Relaxed structures from a DFT study of Ge on Al's site in AlSb (F-43m)

They can include metastable forms, forms that only their symmetry keeps from distorting, and reference structures, such as a clean host or a free molecule. Many lattices were held, and may come from another functional.

A supercell with the defect (31 Al, 1 Ge and 32 Sb atoms, charge +1), relaxed in r2SCAN:
64
Lattice="0 12.3673 0 -12.3673 0 0 0 0 12.3673" pbc="T T T"
Ge -12.365 0.004 -0.001
Al -3.1 3.098 0.036
Al -6.18 6.189 -0.001
Al -0.005 6.184 0.002
Al -9.272 9.265 0.031
Sb -4.653 1.541 1.546
Sb -7.732 4.637 1.547
Sb -10.82 7.712 1.549
Sb -4.634 7.746 1.55
Sb -7.73 10.823 1.549
Sb -1.547 10.82 1.548
Sb -10.824 1.562 1.553
Sb -1.556 4.655 1.554
Al -3.101 0.027 3.099
Al -6.183 3.098 3.092
Al -0.042 3.101 3.105
Al -9.272 6.176 3.099
Al -3.1 6.197 3.1
Al -12.331 9.273 3.097
Al -6.191 9.274 3.095
Al -9.274 12.346 3.1
Sb -7.729 1.548 4.628
Sb -10.819 4.623 4.634
Sb -4.64 4.641 4.639
Sb -7.732 7.728 4.64
Sb -1.539 7.738 4.63
Sb -4.632 10.812 4.629
Sb -1.559 1.548 4.656
Sb -10.821 10.827 4.653
Al -6.177 0.001 6.181
Al -9.268 3.09 6.181
Al -3.101 3.1 6.192
Al -12.362 6.183 6.185
Al -6.19 6.179 6.181
Al -9.271 9.275 6.186
Al -3.099 9.262 6.178
Al -0.009 12.366 6.186
Sb -10.817 1.539 7.716
Sb -4.637 1.553 7.742
Sb -7.733 4.639 7.731
Sb -1.541 4.627 7.737
Sb -10.821 7.744 7.738
Sb -4.639 7.714 7.725
Sb -7.731 10.82 7.732
Sb -1.561 10.817 7.716
Al -9.269 0.021 9.268
Al -12.326 3.099 9.267
Al -6.191 3.096 9.276
Al -9.27 6.196 9.272
Al -3.098 6.169 9.271
Al -6.181 9.269 9.262
Al -0.042 9.267 9.267
Al -3.101 12.343 9.271
Sb -7.729 1.546 10.822
Sb -1.546 1.557 10.818
Sb -4.635 4.624 10.823
Sb -10.819 4.658 10.821
Sb -7.731 7.744 10.819
Sb -1.555 7.712 10.818
Sb -10.823 10.809 10.816
Sb -4.654 10.821 10.816
Al -9.27 3.107 12.339
Al -3.1 9.272 12.334
Al -6.191 12.365 12.365

A supercell with the defect (107 Al, 1 Ge and 108 Sb atoms, charge +1), relaxed in r2SCAN:
216
Lattice="0 18.5509 0 -18.5509 0 0 0 0 18.5509" pbc="T T T"
Al -12.358 0.001 0
Al -6.193 -0.001 -0.001
Ge -0.007 0.001 0.009
Al -9.275 3.093 -0.001
Al -3.101 3.102 0.036
Al -6.179 6.179 -0.002
Al -0.001 6.197 0.002
Al -15.457 9.275 -0.001
Al -3.094 9.275 0
Al -12.375 12.377 0.004
Al -6.179 12.371 -0.002
Al -15.455 15.456 0.037
Al -9.275 15.457 -0.001
Sb -10.819 1.546 1.546
Sb -13.921 4.624 1.547
Sb -7.73 4.639 1.545
Sb -17.004 7.732 1.547
Sb -10.823 7.726 1.544
Sb -4.64 7.73 1.544
Sb -13.912 10.819 1.545
Sb -7.728 10.824 1.545
Sb -1.547 10.818 1.547
Sb -17.005 13.894 1.547
Sb -10.82 13.913 1.546
Sb -4.629 13.925 1.549
Sb -7.731 17.004 1.546
Sb -4.655 1.55 1.552
Sb -17.005 1.558 1.55
Sb -1.552 4.659 1.552
Sb -13.899 17.006 1.553
Sb -1.555 16.996 1.557
Al -9.275 0 3.092
Al -3.103 0.032 3.103
Al -12.364 3.089 3.09
Al -6.194 3.103 3.103
Al -0.04 3.101 3.103
Al -15.459 6.184 3.088
Al -9.276 6.185 3.091
Al -3.103 6.196 3.103
Al -12.366 9.273 3.091
Al -6.186 9.276 3.091
Al 0 9.276 3.094
Al -15.451 12.357 3.099
Al -9.276 12.365 3.092
Al -3.092 12.365 3.09
Al -18.518 15.448 3.102
Al -12.358 15.453 3.1
Al -6.189 15.458 3.09
Al -15.459 18.521 3.1
Sb -13.926 1.548 4.625
Sb -7.731 1.544 4.639
Sb -17.002 4.626 4.625
Sb -10.822 4.636 4.636
Sb -4.646 4.647 4.647
Sb -13.914 7.727 4.636
Sb -7.732 7.731 4.637
Sb -1.545 7.731 4.64
Sb -17.006 10.82 4.64
Sb -10.822 10.82 4.637
Sb -4.637 10.821 4.637
Sb -13.913 13.912 4.639
Sb -7.73 13.912 4.637
Sb -1.553 13.924 4.63
Sb -10.82 17.006 4.639
Sb -4.629 16.995 4.628
Sb -1.555 1.549 4.659
Sb -17.01 17.005 4.658
Al -12.373 0 6.178
Al -6.179 -0.001 6.178
Al -0.007 0 6.202
Al -15.46 3.09 6.185
Al -9.276 3.092 6.184
Al -3.104 3.104 6.195
Al -12.367 6.183 6.183
Al -6.191 6.191 6.19
Al 0.001 6.179 6.178
Al -15.458 9.274 6.184
Al -9.277 9.276 6.183
Al -3.091 9.277 6.185
Al -12.366 12.365 6.185
Al -6.184 12.366 6.183
Al 0 12.371 6.179
Al -15.453 15.453 6.192
Al -9.275 15.458 6.184
Al -3.091 15.461 6.191
Sb -17.005 1.547 7.732
Sb -10.824 1.544 7.726
Sb -4.64 1.544 7.731
Sb -13.914 4.636 7.728
Sb -7.731 4.637 7.731
Sb -1.545 4.64 7.731
Sb -17.006 7.727 7.728
Sb -10.822 7.728 7.729
Sb -4.637 7.731 7.731
Sb -13.914 10.82 7.73
Sb -7.73 10.82 7.729
Sb -1.545 10.823 7.728
Sb -17.006 13.911 7.73
Sb -10.822 13.912 7.729
Sb -4.638 13.912 7.73
Sb -13.912 17.005 7.73
Sb -7.728 17.004 7.727
Sb -1.551 17.003 7.743
Al -15.457 0 9.274
Al -9.275 0 9.275
Al -3.097 0.003 9.28
Al -12.365 3.092 9.273
Al -6.185 3.092 9.276
Al 0 3.094 9.275
Al -15.458 6.185 9.274
Al -9.276 6.184 9.275
Al -3.091 6.185 9.276
Al -18.547 9.279 9.278
Al -12.366 9.275 9.274
Al -6.185 9.275 9.275
Al -15.458 12.367 9.276
Al -9.276 12.366 9.274
Al -3.092 12.364 9.274
Al -12.365 15.459 9.275
Al -6.186 15.458 9.274
Al 0.002 15.455 9.278
Sb -13.911 1.544 10.819
Sb -7.727 1.545 10.824
Sb -1.546 1.547 10.82
Sb -17.005 4.639 10.82
Sb -10.822 4.638 10.821
Sb -4.637 4.636 10.822
Sb -13.914 7.731 10.821
Sb -7.729 7.728 10.821
Sb -1.544 7.727 10.824
Sb -17.007 10.833 10.829
Sb -10.821 10.821 10.821
Sb -4.637 10.818 10.82
Sb -13.913 13.915 10.823
Sb -7.731 13.912 10.819
Sb -1.546 13.91 10.821
Sb -17.003 17.003 10.819
Sb -10.824 17.006 10.824
Sb -4.641 17.005 10.821
Al -12.373 0 12.372
Al -6.179 0 12.373
Al -15.45 3.099 12.356
Al -9.275 3.092 12.364
Al -3.09 3.091 12.365
Al -12.365 6.188 12.364
Al -6.183 6.183 12.366
Al 0.001 6.178 12.372
Al -15.459 9.28 12.365
Al -9.276 9.274 12.366
Al -3.091 9.273 12.365
Al -12.366 12.367 12.366
Al -6.191 12.359 12.359
Al -0.002 12.377 12.377
Al -3.103 15.448 12.356
Al -15.458 15.462 12.366
Al -9.276 15.459 12.365
Al -0.001 18.548 12.355
Sb -17.001 1.546 13.894
Sb -10.82 1.544 13.911
Sb -4.626 1.549 13.925
Sb -13.911 4.639 13.91
Sb -7.729 4.637 13.913
Sb -1.548 4.625 13.925
Sb -17.005 7.731 13.91
Sb -10.821 7.731 13.914
Sb -4.637 7.727 13.913
Sb -13.913 10.824 13.915
Sb -7.731 10.818 13.913
Sb -1.545 10.818 13.912
Sb -17.001 13.929 13.927
Sb -10.822 13.914 13.913
Sb -4.644 13.902 13.904
Sb -13.924 17.003 13.929
Sb -7.731 17.005 13.911
Sb -1.552 17 13.895
Al -12.356 3.101 15.448
Al -15.449 6.196 15.449
Al -3.102 12.356 15.448
Al -6.192 15.447 15.446
Al -15.453 0.035 15.454
Al -9.275 -0.001 15.457
Al -18.512 3.1 15.451
Al -6.187 3.089 15.459
Al -9.274 6.185 15.457
Al -3.09 6.185 15.46
Al -12.363 9.281 15.46
Al -6.185 9.273 15.458
Al 0.001 9.275 15.456
Al -15.459 12.369 15.462
Al -9.276 12.367 15.458
Al -12.364 15.46 15.461
Al -0.034 15.455 15.453
Al -3.096 18.52 15.453
Sb -7.731 1.545 17.004
Sb -13.896 1.551 17.001
Sb -1.547 1.556 17.005
Sb -10.819 4.639 17.005
Sb -4.629 4.625 17
Sb -17.002 4.66 17.003
Sb -13.91 7.732 17.005
Sb -7.728 7.727 17.005
Sb -1.547 7.732 17.004
Sb -17.004 10.818 17.003
Sb -10.827 10.833 17.01
Sb -4.64 10.819 17.006
Sb -13.925 13.93 17.007
Sb -7.73 13.911 17.005
Sb -1.55 13.894 16.999
Sb -17.006 17.008 17.006
Sb -10.819 17.004 17.005
Sb -4.654 17.001 16.997
Al -15.452 3.102 18.514
Al -12.371 6.179 18.548
Al -9.277 9.278 18.548
Al -0.002 12.354 18.548
Al -3.1 15.451 18.515

A supercell with the defect (31 Al, 1 Ge and 32 Sb atoms, charge +1), relaxed in HSE06 with r2SCAN's correction to the forces for the k-mesh:
64
Lattice="0 12.3073 0 -12.3073 0 0 0 0 12.3073" pbc="T T T"
Ge -12.305 0.004 0.003
Al -6.156 0 0.001
Al -3.085 3.084 0.028
Al -6.153 6.154 0
Al -9.222 9.222 0.031
Sb -10.768 1.543 1.544
Sb -4.628 1.541 1.54
Sb -7.701 4.61 1.54
Sb -1.543 4.628 1.539
Sb -10.768 7.68 1.54
Sb -4.61 7.7 1.541
Sb -7.682 10.766 1.543
Sb -1.539 10.77 1.539
Al -3.085 0.031 3.083
Al -6.158 3.082 3.08
Al -0.034 3.087 3.085
Al -9.228 6.151 3.081
Al -3.084 6.157 3.081
Al -12.277 9.224 3.084
Al -6.152 9.225 3.084
Al -9.223 12.278 3.086
Sb -7.698 1.54 4.61
Sb -1.544 1.542 4.627
Sb -10.769 4.608 4.609
Sb -4.623 4.619 4.617
Sb -7.696 7.691 4.619
Sb -1.541 7.698 4.608
Sb -10.768 10.768 4.628
Sb -4.609 10.767 4.609
Al -9.228 3.08 6.15
Al -3.082 9.224 6.149
Al -6.153 0 6.155
Al -0.003 0.001 6.153
Al -3.085 3.084 6.155
Al -6.16 6.153 6.154
Al -0.001 6.154 6.154
Al -9.228 9.228 6.159
Sb -10.767 1.537 7.682
Sb -4.611 1.543 7.7
Sb -7.698 4.617 7.691
Sb -1.542 4.608 7.698
Sb -10.771 7.7 7.7
Sb -4.62 7.688 7.688
Sb -7.7 10.768 7.7
Sb -1.545 10.768 7.681
Al -9.225 0.028 9.227
Al -12.278 3.083 9.221
Al -6.155 3.083 9.225
Al -9.23 6.159 9.227
Al -3.083 6.15 9.224
Al -6.156 9.226 9.224
Al -0.034 9.225 9.224
Al -3.087 12.278 9.224
Sb -7.683 1.541 10.768
Sb -1.539 1.537 10.77
Sb -10.771 4.626 10.766
Sb -4.61 4.608 10.766
Sb -7.698 7.698 10.767
Sb -1.544 7.681 10.766
Sb -10.771 10.766 10.774
Sb -4.629 10.768 10.768
Al -9.225 3.086 12.277
Al -0.002 6.155 12.306
Al -3.085 9.225 12.277

A supercell with the defect (31 Al, 1 Ge and 32 Sb atoms, charge +1), relaxed in PBEsol with r2SCAN's correction to the forces for the k-mesh:
64
Lattice="0 12.3379 0 -12.3379 0 0 0 0 12.3379" pbc="T T T"
Ge -12.336 0 0.005
Al -6.172 -0.001 0.001
Al -3.095 3.091 0.042
Al -6.167 6.17 0
Al -9.245 9.249 0.041
Sb -10.792 1.561 1.548
Sb -7.716 4.609 1.535
Sb -1.551 4.649 1.55
Sb -10.793 7.69 1.544
Sb -4.625 7.729 1.542
Sb -1.546 10.777 1.544
Sb -4.639 1.533 1.552
Sb -7.706 10.806 1.555
Al -3.094 0.009 3.093
Al -6.164 3.093 3.089
Al -0.044 3.091 3.093
Al -9.254 6.146 3.082
Al -3.088 6.192 3.091
Al -12.297 9.247 3.093
Al -6.177 9.248 3.091
Al -9.244 12.332 3.098
Sb -1.554 1.534 4.637
Sb -7.71 1.56 4.63
Sb -10.801 4.611 4.623
Sb -4.628 4.643 4.625
Sb -7.72 7.696 4.619
Sb -1.54 7.729 4.629
Sb -10.789 10.806 4.637
Sb -4.628 10.782 4.628
Al -6.168 0.002 6.172
Al -0.004 0 6.169
Al -9.25 3.094 6.175
Al -3.094 3.092 6.162
Al -6.176 6.169 6.168
Al 0.001 6.17 6.17
Al -9.25 9.246 6.159
Al -3.092 9.248 6.177
Sb -10.788 1.532 7.7
Sb -4.627 1.558 7.716
Sb -7.72 4.642 7.719
Sb -1.54 4.608 7.711
Sb -10.799 7.73 7.715
Sb -4.626 7.694 7.712
Sb -7.713 10.778 7.709
Sb -1.555 10.807 7.705
Al -9.247 0.007 9.241
Al -12.298 3.089 9.244
Al -6.179 3.092 9.249
Al -3.089 6.145 9.247
Al -6.163 9.245 9.245
Al -0.042 9.25 9.245
Al -9.252 6.194 9.254
Al -3.093 12.33 9.25
Sb -7.705 1.53 10.785
Sb -1.542 1.56 10.799
Sb -10.794 4.648 10.79
Sb -4.626 4.609 10.798
Sb -7.712 7.729 10.801
Sb -1.552 7.691 10.786
Sb -10.795 10.779 10.795
Sb -4.64 10.804 10.787
Al -9.247 3.089 12.294
Al -0.005 6.17 12.336
Al -3.095 9.247 12.295
